Relaxed structures: Ga2AlAs3

One point defect at a time was put into Ga2AlAs3: Ga vacancy (site 1 of 4); Al-on-As antisite (site 5 of 6). The perfect cell has 36 atoms. Its lattice was held, and the atoms relaxed.

Ga2AlAs3 (P3m1), relaxed in r2SCAN (VASP):
{"group": "P3m1", "cell": {"a": 4.011, "c": 19.629}, "sites": [["Al", "1a", 0, 0, 0.5], ["Al", "1c", "2/3", "1/3", 0.3331], ["As", "1a", 0, 0, 0.1249], ["As", "1a", 0, 0, 0.625], ["As", "1b", "1/3", "2/3", 0.2918], ["As", "1b", "1/3", "2/3", 0.7918], ["As", "1c", "2/3", "1/3", 0.4584], ["As", "1c", "2/3", "1/3", 0.9583], ["Ga", "1a", 0, 0, 0], ["Ga", "1b", "1/3", "2/3", 0.1667], ["Ga", "1b", "1/3", "2/3", 0.6669], ["Ga", "1c", "2/3", "1/3", 0.8333]]}

Ga2AlAs3 (P3m1), relaxed in PBEsol (GPAW):
{"group": "P3m1", "cell": {"a": 4.024, "c": 19.685}, "sites": [["Al", "1a", 0, 0, 0.4998], ["Al", "1c", "2/3", "1/3", 0.3332], ["As", "1a", 0, 0, 0.125], ["As", "1a", 0, 0, 0.6247], ["As", "1b", "1/3", "2/3", 0.2921], ["As", "1b", "1/3", "2/3", 0.7916], ["As", "1c", "2/3", "1/3", 0.4584], ["As", "1c", "2/3", "1/3", 0.9583], ["Ga", "1a", 0, 0, 0], ["Ga", "1b", "1/3", "2/3", 0.1668], ["Ga", "1b", "1/3", "2/3", 0.6667], ["Ga", "1c", "2/3", "1/3", 0.8333]]}

A neutral Ga vacancy (site 1 of 4) in Ga2AlAs3 (P3m1), 36-atom cell, spin-polarized, relaxed in r2SCAN (VASP):
{"group": "P31m", "cell": {"a": 6.947, "c": 19.629}, "sites": [["Al", "1a", 0, 0, 0.4999], ["Al", "2b", "1/3", "2/3", 0.4997], ["Al", "3c", 0, 0.6665, 0.331], ["As", "1a", 0, 0, 0.1142], ["As", "1a", 0, 0, 0.6261], ["As", "2b", "1/3", "2/3", 0.1241], ["As", "2b", "1/3", "2/3", 0.6257], ["As", "3c", 0, 0.3321, 0.2897], ["As", "3c", 0, 0.3336, 0.7942], ["As", "3c", 0, 0.6664, 0.4576], ["As", "3c", 0, 0.6882, 0.9628], ["Ga", "2b", "1/3", "2/3", 0.9985], ["Ga", "3c", 0, 0.3262, 0.1625], ["Ga", "3c", 0, 0.3343, 0.6688], ["Ga", "3c", 0, 0.6689, 0.8381]]}

A neutral Ga vacancy (site 1 of 4) in Ga2AlAs3 (P3m1), 36-atom cell, spin-polarized, relaxed in PBEsol (GPAW):
{"group": "P31m", "cell": {"a": 6.969, "c": 19.685}, "sites": [["Al", "1a", 0, 0, 0.4998], ["Al", "2b", "1/3", "2/3", 0.4998], ["Al", "3c", 0, 0.6662, 0.3304], ["As", "1a", 0, 0, 0.1073], ["As", "1a", 0, 0, 0.6264], ["As", "2b", "1/3", "2/3", 0.1238], ["As", "2b", "1/3", "2/3", 0.6259], ["As", "3c", 0, 0.3314, 0.2888], ["As", "3c", 0, 0.3338, 0.7953], ["As", "3c", 0, 0.6663, 0.4574], ["As", "3c", 0, 0.6987, 0.9651], ["Ga", "2b", "1/3", "2/3", 0.9978], ["Ga", "3c", 0, 0.3222, 0.1612], ["Ga", "3c", 0, 0.3343, 0.6694], ["Ga", "3c", 0, 0.6688, 0.8397]]}

A neutral Al-on-As antisite (site 5 of 6) in Ga2AlAs3 (P3m1), 36-atom cell, relaxed in r2SCAN (VASP):
{"group": "P31m", "cell": {"a": 6.947, "c": 19.629}, "sites": [["Al", "1a", 0, 0, 0.7895], ["Al", "3c", 0, 0.3333, 0.3329], ["Al", "3c", 0, 0.6655, 0.4993], ["As", "1a", 0, 0, 0.292], ["As", "2b", "1/3", "2/3", 0.2919], ["As", "2b", "1/3", "2/3", 0.7928], ["As", "3c", 0, 0.3323, 0.458], ["As", "3c", 0, 0.3355, 0.9593], ["As", "3c", 0, 0.6647, 0.6239], ["As", "3c", 0, 0.667, 0.1257], ["Ga", "1a", 0, 0, 0.1669], ["Ga", "1a", 0, 0, 0.6639], ["Ga", "2b", "1/3", "2/3", 0.1667], ["Ga", "2b", "1/3", "2/3", 0.6671], ["Ga", "3c", 0, 0.3324, 0.8339], ["Ga", "3c", 0, 0.669, 0.0006]]}

A neutral Al-on-As antisite (site 5 of 6) in Ga2AlAs3 (P3m1), 36-atom cell, relaxed in PBEsol (GPAW):
{"group": "P31m", "cell": {"a": 6.969, "c": 19.685}, "sites": [["Al", "1a", 0, 0, 0.7893], ["Al", "3c", 0, 0.3334, 0.3331], ["Al", "3c", 0, 0.6654, 0.4992], ["As", "1a", 0, 0, 0.2924], ["As", "2b", "1/3", "2/3", 0.2923], ["As", "2b", "1/3", "2/3", 0.7927], ["As", "3c", 0, 0.3322, 0.4581], ["As", "3c", 0, 0.3354, 0.9592], ["As", "3c", 0, 0.6644, 0.6237], ["As", "3c", 0, 0.667, 0.1258], ["Ga", "1a", 0, 0, 0.1672], ["Ga", "1a", 0, 0, 0.6635], ["Ga", "2b", "1/3", "2/3", 0.1669], ["Ga", "2b", "1/3", "2/3", 0.6671], ["Ga", "3c", 0, 0.3323, 0.8336], ["Ga", "3c", 0, 0.6688, 0.0005]]}
